LuTaC2 (R-3m)

This crystal was modelled from YTaC2 (R-3m) by replacing Y by Lu.

How was it computed?
The geometry is from r2SCAN (our DFT code, 500 eV cutoff) under symmetry constraints. Values from the hybrid HSE06 (our DFT code) follow a separate relaxation.

Computing times, on virtual CPUs of a shared AMD EPYC server
Method | k-points | One run
r2SCAN (our DFT code) | 13×13×13 | 46 s on 1 CPU
TM (VASP) | 13×13×13 | not given
r2SCAN+SOC (our DFT code) | 13×13×13 | 85 s on 1 CPU
HSE12 (our DFT code) | 11×11×11 | 33 s on 6 CPUs
HSE06 (our DFT code) | 11×11×11 | 34 s on 6 CPUs
One run is the wall time to compute the 4-atom cell from scratch, at fixed geometry with those k-points, plus any analysis of its bands, orbitals and charges, which differs between methods.

The formation energy's elemental references include diamond-cubic C. The plasma energy is the unscreened one, from the bands' slopes on the Fermi surface, which was sampled on a fine grid of its own, and not on the k-mesh. It is not the plasmon's energy, which is shifted by transitions between bands. Among metals that have been measured, Drude fits to optical data mostly come within 10% of such values for simple and noble metals. They are up to about 40% lower for transition metals and their compounds, and lower still for strongly correlated ones. The mean over directions is a root mean square. Spin-orbit coupling can matter with Ta: in tests on metals with 5d elements, it lowered the plasma energy by 5% typically and 17% at most. The resistivity is only the part that phonons cause in a perfect, ordered crystal, by the Boltzmann equation with harmonic phonons and no thermal expansion. In tests, half of 74 compounds measured 1.1 to 2 times r2SCAN's value, or 1.2 to 2.1 times PBEsol's, in part from their defects. A quarter measured more, carbides often several times as much, and a few about a third less than was computed. Spin-orbit coupling is left out, and can matter with Ta: in tests with Ta, W, Re, Ir and Pt, leaving it out put the resistivity 4 to 36% low. The mean over directions is the inverse of the mean conductivity, and is near a polycrystal's value. HSE06 tends to make a metal's bands too wide and its moments too large, so a GGA is often nearer to measurement.

Where are the atoms?
{"space_group": "R-3m (No. 166, hexagonal axes)", "abc_angstrom": [3.251, 3.251, 16.309], "angles": [90, 90, 120], "sites": [["C", "6c", 0, 0, 0.242], ["Lu", "3a", 0, 0, 0], ["Ta", "3b", 0, 0, 0.5]]}

What does the calculation predict?
Formation energy (eV/atom): r2SCAN gives −0.814, HSE06 gives −0.705
Volume per atom (Å³): r2SCAN gives 12.44, HSE06 gives 12.48
Resistivity from phonons at 300 K (mean over directions), in μΩ cm: r2SCAN gives 24.2
Drude plasma energy (mean over directions), in eV: r2SCAN gives 3.54

It has no band gap in r2SCAN, and the states at the Fermi level are mainly C p and Ta d. It has none in HSE12 or HSE06 either.

What is known of its stability?
At 0 K, r2SCAN finds no imaginary vibration in a supercell of 500 atoms.